Relaxed structures: HfTa2C3

In HfTa2C3, one Ta atom in 8 was replaced by Mn or W. All runs used one cell of 24 atoms, in which the atoms and the lattice relaxed.

Mn substituting for Ta in HfTa2C3 (P-3m1), 1 in 8, relaxed in PBE (VASP):
{"group": "P3m1", "cell": {"a": 6.385, "c": 7.776}, "sites": [["C", "1a", 0, 0, 0.175], ["C", "1b", "1/3", "2/3", 0.5016], ["C", "1c", "2/3", "1/3", 0.826], ["C", "3d", 0.1668, 0.3335, 0.8241], ["C", "3d", 0.3324, 0.1662, 0.5026], ["C", "3d", 0.5007, 0.0014, 0.1748], ["Hf", "1b", "1/3", "2/3", 0.0048], ["Hf", "3d", 0.3306, 0.1653, 0.9944], ["Mn", "1a", 0, 0, 0.6439], ["Ta", "1c", "2/3", "1/3", 0.3353], ["Ta", "3d", 0.0021, 0.5011, 0.6644], ["Ta", "3d", 0.1636, 0.3273, 0.3443]]}

W substituting for Ta in HfTa2C3 (P-3m1), 1 in 8, relaxed in PBE (VASP):
{"group": "P3m1", "cell": {"a": 6.399, "c": 7.815}, "sites": [["C", "1a", 0, 0, 0.1741], ["C", "1b", "1/3", "2/3", 0.5005], ["C", "1c", "2/3", "1/3", 0.8256], ["C", "3d", 0.1659, 0.3318, 0.8247], ["C", "3d", 0.3333, 0.1666, 0.5011], ["C", "3d", 0.5002, 0.0004, 0.1744], ["Hf", "1b", "1/3", "2/3", 0.9994], ["Hf", "3d", 0.3325, 0.1663, 0.9988], ["Ta", "1c", "2/3", "1/3", 0.3385], ["Ta", "3d", 0.0006, 0.5003, 0.6624], ["Ta", "3d", 0.166, 0.332, 0.3396], ["W", "1a", 0, 0, 0.6592]]}
